Relaxed structures: Mg2RuGa3

Biaxial strain was applied to Mg2RuGa3 in the (0001) plane. Positive strain is tensile. Indices refer to the conventional cell of the ordered crystal (R-3m). On the cubic axes of the simpler crystal in which Ga and Ru aren't told apart, (0001) is of the type {111}. The atoms and the rest of the lattice relaxed, so that the only stress is the imposed one.

Mg2RuGa3 (R-3m), relaxed in WC (GPAW):
{"group": "R-3m", "cell": {"a": 5.268, "c": 12.369}, "sites": [["Ga", "9d", 0, 0.5, 0.5], ["Mg", "6c", 0, 0, 0.3698], ["Ru", "3a", 0, 0, 0]]}

Mg2RuGa3 (R-3m), relaxed in r2SCAN+D3(BJ)+SOC (our DFT code):
{"group": "R-3m", "cell": {"a": 5.198, "c": 12.38}, "sites": [["Ga", "9d", 0, 0.5, 0.5], ["Mg", "6c", 0, 0, 0.3693], ["Ru", "3a", 0, 0, 0]]}

Mg2RuGa3 (R-3m), relaxed in MS-PBEl (VASP):
{"group": "R-3m", "cell": {"a": 5.239, "c": 12.471}, "sites": [["Ga", "9d", 0, 0.5, 0.5], ["Mg", "6c", 0, 0, 0.3696], ["Ru", "3a", 0, 0, 0]]}

Mg2RuGa3 (R-3m), -1% biaxial strain in the (0001) plane, relaxed in r2SCAN (our DFT code):
{"group": "R-3m", "cell": {"a": 5.183, "c": 12.493}, "sites": [["Ga", "9d", 0, 0.5, 0.5], ["Mg", "6c", 0, 0, 0.3689], ["Ru", "3a", 0, 0, 0]]}

Mg2RuGa3 (R-3m), -1% biaxial strain in the (0001) plane, relaxed in PBEsol (our DFT code):
{"group": "R-3m", "cell": {"a": 5.178, "c": 12.437}, "sites": [["Ga", "9d", 0, 0.5, 0.5], ["Mg", "6c", 0, 0, 0.3693], ["Ru", "3a", 0, 0, 0]]}

Mg2RuGa3 (R-3m), -1% biaxial strain in the (0001) plane, relaxed in r2SCAN+D3(BJ)+SOC (our DFT code):
{"group": "R-3m", "cell": {"a": 5.147, "c": 12.446}, "sites": [["Ga", "9d", 0, 0.5, 0.5], ["Mg", "6c", 0, 0, 0.369], ["Ru", "3a", 0, 0, 0]]}

Mg2RuGa3 (R-3m), -1% biaxial strain in the (0001) plane, relaxed in MS-PBEl (VASP):
{"group": "R-3m", "cell": {"a": 5.187, "c": 12.536}, "sites": [["Ga", "9d", 0, 0.5, 0.5], ["Mg", "6c", 0, 0, 0.3693], ["Ru", "3a", 0, 0, 0]]}

Mg2RuGa3 (R-3m), -1% biaxial strain in the (0001) plane, relaxed in HSE06 (our DFT code):
{"group": "R-3m", "cell": {"a": 5.204, "c": 12.476}, "sites": [["Ga", "9d", 0, 0.5, 0.5], ["Mg", "6c", 0, 0, 0.3685], ["Ru", "3a", 0, 0, 0]]}

Mg2RuGa3 (R-3m), -2% biaxial strain in the (0001) plane, relaxed in r2SCAN (our DFT code):
{"group": "R-3m", "cell": {"a": 5.13, "c": 12.562}, "sites": [["Ga", "9d", 0, 0.5, 0.5], ["Mg", "6c", 0, 0, 0.3686], ["Ru", "3a", 0, 0, 0]]}

Mg2RuGa3 (R-3m), -2% biaxial strain in the (0001) plane, relaxed in PBEsol (our DFT code):
{"group": "R-3m", "cell": {"a": 5.126, "c": 12.508}, "sites": [["Ga", "9d", 0, 0.5, 0.5], ["Mg", "6c", 0, 0, 0.3689], ["Ru", "3a", 0, 0, 0]]}

Mg2RuGa3 (R-3m), -2% biaxial strain in the (0001) plane, relaxed in r2SCAN+D3(BJ)+SOC (our DFT code):
{"group": "R-3m", "cell": {"a": 5.095, "c": 12.514}, "sites": [["Ga", "9d", 0, 0.5, 0.5], ["Mg", "6c", 0, 0, 0.3687], ["Ru", "3a", 0, 0, 0]]}

Mg2RuGa3 (R-3m), -2% biaxial strain in the (0001) plane, relaxed in MS-PBEl (VASP):
{"group": "R-3m", "cell": {"a": 5.134, "c": 12.598}, "sites": [["Ga", "9d", 0, 0.5, 0.5], ["Mg", "6c", 0, 0, 0.3691], ["Ru", "3a", 0, 0, 0]]}

Mg2RuGa3 (R-3m), -2% biaxial strain in the (0001) plane, relaxed in HSE06 (our DFT code):
{"group": "R-3m", "cell": {"a": 5.152, "c": 12.544}, "sites": [["Ga", "9d", 0, 0.5, 0.5], ["Mg", "6c", 0, 0, 0.3682], ["Ru", "3a", 0, 0, 0]]}

Mg2RuGa3 (R-3m), -3% biaxial strain in the (0001) plane, relaxed in r2SCAN (our DFT code):
{"group": "R-3m", "cell": {"a": 5.078, "c": 12.632}, "sites": [["Ga", "9d", 0, 0.5, 0.5], ["Mg", "6c", 0, 0, 0.3682], ["Ru", "3a", 0, 0, 0]]}

Mg2RuGa3 (R-3m), -3% biaxial strain in the (0001) plane, relaxed in PBEsol (our DFT code):
{"group": "R-3m", "cell": {"a": 5.074, "c": 12.58}, "sites": [["Ga", "9d", 0, 0.5, 0.5], ["Mg", "6c", 0, 0, 0.3686], ["Ru", "3a", 0, 0, 0]]}

Mg2RuGa3 (R-3m), -3% biaxial strain in the (0001) plane, relaxed in WC (GPAW):
{"group": "R-3m", "cell": {"a": 5.11, "c": 12.588}, "sites": [["Ga", "9d", 0, 0.5, 0.5], ["Mg", "6c", 0, 0, 0.3686], ["Ru", "3a", 0, 0, 0]]}

Mg2RuGa3 (R-3m), -3% biaxial strain in the (0001) plane, relaxed in r2SCAN+D3(BJ)+SOC (our DFT code):
{"group": "R-3m", "cell": {"a": 5.043, "c": 12.583}, "sites": [["Ga", "9d", 0, 0.5, 0.5], ["Mg", "6c", 0, 0, 0.3684], ["Ru", "3a", 0, 0, 0]]}

Mg2RuGa3 (R-3m), -3% biaxial strain in the (0001) plane, relaxed in MS-PBEl (VASP):
{"group": "R-3m", "cell": {"a": 5.082, "c": 12.659}, "sites": [["Ga", "9d", 0, 0.5, 0.5], ["Mg", "6c", 0, 0, 0.3689], ["Ru", "3a", 0, 0, 0]]}

Mg2RuGa3 (R-3m), -3% biaxial strain in the (0001) plane, relaxed in HSE06 (our DFT code):
{"group": "R-3m", "cell": {"a": 5.099, "c": 12.612}, "sites": [["Ga", "9d", 0, 0.5, 0.5], ["Mg", "6c", 0, 0, 0.3679], ["Ru", "3a", 0, 0, 0]]}

Mg2RuGa3 (R-3m), -3% biaxial strain in the (0001) plane, other dimensions held, relaxed in r2SCAN (our DFT code):
{"group": "R-3m", "cell": {"a": 5.078, "c": 12.425}, "sites": [["Ga", "9d", 0, 0.5, 0.5], ["Mg", "6c", 0, 0, 0.369], ["Ru", "3a", 0, 0, 0]]}

Mg2RuGa3 (R-3m), -3% biaxial strain in the (0001) plane, other dimensions held, relaxed in PBEsol (our DFT code):
{"group": "R-3m", "cell": {"a": 5.074, "c": 12.367}, "sites": [["Ga", "9d", 0, 0.5, 0.5], ["Mg", "6c", 0, 0, 0.3693], ["Ru", "3a", 0, 0, 0]]}

Mg2RuGa3 (R-3m), -3% biaxial strain in the (0001) plane, other dimensions held, relaxed in r2SCAN+D3(BJ)+SOC (our DFT code):
{"group": "R-3m", "cell": {"a": 5.043, "c": 12.38}, "sites": [["Ga", "9d", 0, 0.5, 0.5], ["Mg", "6c", 0, 0, 0.3691], ["Ru", "3a", 0, 0, 0]]}

Mg2RuGa3 (R-3m), -3% biaxial strain in the (0001) plane, other dimensions held, relaxed in MS-PBEl (VASP):
{"group": "R-3m", "cell": {"a": 5.082, "c": 12.471}, "sites": [["Ga", "9d", 0, 0.5, 0.5], ["Mg", "6c", 0, 0, 0.3694], ["Ru", "3a", 0, 0, 0]]}

Mg2RuGa3 (R-3m), -3% biaxial strain in the (0001) plane, other dimensions held, relaxed in HSE06 (our DFT code):
{"group": "R-3m", "cell": {"a": 5.099, "c": 12.408}, "sites": [["Ga", "9d", 0, 0.5, 0.5], ["Mg", "6c", 0, 0, 0.3686], ["Ru", "3a", 0, 0, 0]]}
